Relaxed structures: In2AsSb

Hydrostatic pressure was applied to In2AsSb. The atoms and the lattice relaxed at each pressure.

In2AsSb (P3m1), relaxed in rSCAN (GPAW):
{"group": "P3m1", "cell": {"a": 4.459, "c": 7.348}, "sites": [["As", "1a", 0, 0, 0.8632], ["In", "1a", 0, 0, 0.5027], ["In", "1b", "1/3", "2/3", 0.974], ["Sb", "1b", "1/3", "2/3", 0.3601]]}

In2AsSb (P3m1), relaxed in optB88-vdW (CP2K):
{"group": "P3m1", "cell": {"a": 4.542, "c": 7.489}, "sites": [["As", "1b", "1/3", "2/3", 0.1366], ["In", "1b", "1/3", "2/3", 0.497], ["In", "1c", "2/3", "1/3", 0.0263], ["Sb", "1c", "2/3", "1/3", 0.6401]]}

In2AsSb (P3m1), at 1.5 GPa, relaxed in r2SCAN (VASP):
{"group": "P3m1", "cell": {"a": 4.426, "c": 7.298}, "sites": [["As", "1b", "1/3", "2/3", 0.1363], ["In", "1b", "1/3", "2/3", 0.4967], ["In", "1c", "2/3", "1/3", 0.0263], ["Sb", "1c", "2/3", "1/3", 0.6406]]}

In2AsSb (P3m1), at 1.5 GPa, relaxed in PBEsol (GPAW):
{"group": "P3m1", "cell": {"a": 4.392, "c": 7.238}, "sites": [["As", "1b", "1/3", "2/3", 0.1359], ["In", "1b", "1/3", "2/3", 0.4971], ["In", "1c", "2/3", "1/3", 0.0262], ["Sb", "1c", "2/3", "1/3", 0.6408]]}

In2AsSb (P3m1), at 1.5 GPa, relaxed in AM05 (VASP):
{"group": "P3m1", "cell": {"a": 4.416, "c": 7.27}, "sites": [["As", "1b", "1/3", "2/3", 0.1361], ["In", "1b", "1/3", "2/3", 0.4971], ["In", "1c", "2/3", "1/3", 0.0264], ["Sb", "1c", "2/3", "1/3", 0.6404]]}

In2AsSb (P3m1), at 1.5 GPa, relaxed in rSCAN (GPAW):
{"group": "P3m1", "cell": {"a": 4.416, "c": 7.283}, "sites": [["As", "1a", 0, 0, 0.8636], ["In", "1a", 0, 0, 0.5031], ["In", "1b", "1/3", "2/3", 0.9739], ["Sb", "1b", "1/3", "2/3", 0.3594]]}

In2AsSb (P3m1), at 1.5 GPa, relaxed in optB88-vdW (CP2K):
{"group": "P3m1", "cell": {"a": 4.489, "c": 7.411}, "sites": [["As", "1a", 0, 0, 0.8637], ["In", "1a", 0, 0, 0.5033], ["In", "1b", "1/3", "2/3", 0.9737], ["Sb", "1b", "1/3", "2/3", 0.3592]]}

In2AsSb (P3m1), at 3 GPa, relaxed in r2SCAN (VASP):
{"group": "P3m1", "cell": {"a": 4.387, "c": 7.242}, "sites": [["As", "1b", "1/3", "2/3", 0.136], ["In", "1b", "1/3", "2/3", 0.4963], ["In", "1c", "2/3", "1/3", 0.0265], ["Sb", "1c", "2/3", "1/3", 0.6412]]}

In2AsSb (P3m1), at 3 GPa, relaxed in PBEsol (GPAW):
{"group": "P3m1", "cell": {"a": 4.353, "c": 7.182}, "sites": [["As", "1b", "1/3", "2/3", 0.1356], ["In", "1b", "1/3", "2/3", 0.4967], ["In", "1c", "2/3", "1/3", 0.0264], ["Sb", "1c", "2/3", "1/3", 0.6414]]}

In2AsSb (P3m1), at 3 GPa, relaxed in AM05 (VASP):
{"group": "P3m1", "cell": {"a": 4.375, "c": 7.21}, "sites": [["As", "1a", 0, 0, 0.8643], ["In", "1a", 0, 0, 0.5034], ["In", "1b", "1/3", "2/3", 0.9734], ["Sb", "1b", "1/3", "2/3", 0.3589]]}

In2AsSb (P3m1), at 3 GPa, relaxed in optB88-vdW (CP2K):
{"group": "P3m1", "cell": {"a": 4.443, "c": 7.344}, "sites": [["As", "1a", 0, 0, 0.8639], ["In", "1a", 0, 0, 0.5036], ["In", "1b", "1/3", "2/3", 0.9738], ["Sb", "1b", "1/3", "2/3", 0.3587]]}

In2AsSb (P3m1), at 4.5 GPa, relaxed in r2SCAN (VASP):
{"group": "P3m1", "cell": {"a": 4.352, "c": 7.191}, "sites": [["As", "1b", "1/3", "2/3", 0.1357], ["In", "1b", "1/3", "2/3", 0.4959], ["In", "1c", "2/3", "1/3", 0.0267], ["Sb", "1c", "2/3", "1/3", 0.6418]]}

In2AsSb (P3m1), at 4.5 GPa, relaxed in PBEsol (GPAW):
{"group": "P3m1", "cell": {"a": 4.319, "c": 7.132}, "sites": [["As", "1b", "1/3", "2/3", 0.1353], ["In", "1b", "1/3", "2/3", 0.4962], ["In", "1c", "2/3", "1/3", 0.0265], ["Sb", "1c", "2/3", "1/3", 0.642]]}

In2AsSb (P3m1), at 4.5 GPa, relaxed in AM05 (VASP):
{"group": "P3m1", "cell": {"a": 4.339, "c": 7.157}, "sites": [["As", "1b", "1/3", "2/3", 0.1353], ["In", "1b", "1/3", "2/3", 0.4962], ["In", "1c", "2/3", "1/3", 0.0268], ["Sb", "1c", "2/3", "1/3", 0.6416]]}

In2AsSb (P3m1), at 4.5 GPa, relaxed in optB88-vdW (CP2K):
{"group": "P3m1", "cell": {"a": 4.404, "c": 7.285}, "sites": [["As", "1a", 0, 0, 0.8642], ["In", "1a", 0, 0, 0.504], ["In", "1b", "1/3", "2/3", 0.9737], ["Sb", "1b", "1/3", "2/3", 0.3582]]}
